VFe2Sn3 (Cmmm)

This crystal was derived from MnFe2Sn3 (Cmmm) by replacing Mn by V.

How was it computed?
The geometry is from r2SCAN (VASP, 500 eV cutoff) under symmetry constraints. Single-point runs followed with TM (VASP). Values from PBEsol (VASP) and the machine-learned potential PET-OMat-S follow a separate relaxation.

Computing times, on virtual CPUs of a shared Intel Xeon server
Method | k-points | One run
r2SCAN (VASP) | 8×8×8 | not given
PBEsol (VASP) | 8×8×8 | not given
TM (VASP) | 8×8×8 | not given
PET-OMat-S | n/a | under 1 s on 1 CPU
PBEsol+DMFT (w2dynamics) | 8×8×8 | 14 min on 8 CPUs
One run is the wall time to compute the 6-atom cell from scratch, at fixed geometry with those k-points, plus any analysis of its bands, orbitals and charges, which differs between methods. DMFT's k-points and times are for primitive cells, which can have fewer atoms, and one run covers its bands and all the iterations of its loop.

r2SCAN tends to overstate a metal's moments. TM is Tao and Mo's meta-GGA, which comes from an expansion of the density matrix. The density of states is a broadened average over interpolated bands, and can be 20% or more from the value at the Fermi level itself. The spins were started parallel, and another order may lie lower.

Where are the atoms?
The crystal is orthorhombic (Cmmm). Its primitive cell in JSON:
{"lattice_angstrom": [[2.6542, -4.832, 0.0], [2.6542, 4.832, 0.0], [0.0, 0.0, 4.4904]], "species": ["V", "Fe", "Fe", "Sn", "Sn", "Sn"], "fractional": [[0.0, 0.0, 0.0], [0.0, 0.5, 0.0], [0.5, 0.0, 0.0], [0.5, 0.5, 0.0], [0.8376, 0.1624, 0.5], [0.1624, 0.8376, 0.5]]}

What does the calculation predict?
Property | Method and value
Formation energy (eV/atom) | r2SCAN gives 0.045, PBEsol gives −0.025, PET-OMat-S gives 0.019
Spin moment per atom (μB) | r2SCAN gives 1.05, PBEsol gives 0.71, TM gives 0.83
Volume per atom (Å³) | r2SCAN gives 19.20, PBEsol gives 18.00, PET-OMat-S gives 18.77
Bulk modulus (GPa) | PET-OMat-S gives 76
Density of states at E_F (states/eV per atom) | r2SCAN gives 0.55, PBEsol gives 0.86, TM gives 0.69

It has no band gap in r2SCAN, and the states at the Fermi level are mainly Fe d and V d. Dynamical mean-field theory (PBEsol+DMFT in w2dynamics; U = 6.6 eV and J = 0.82 eV on Fe d; U = 4.9 eV and J = 0.64 eV on V d) describes the paramagnet at 600 K. Such results depend on U and J. The paramagnet is a bad metal, in which d electrons of Fe scatter too strongly to form quasiparticles, so it has no mass enhancement. It has unscreened d moments of up to 1.8 μB.

What is known of its stability?
At 0 K, PET-OMat-S finds no imaginary vibration in a supercell of 48 atoms. In r2SCAN it is unstable against its elements.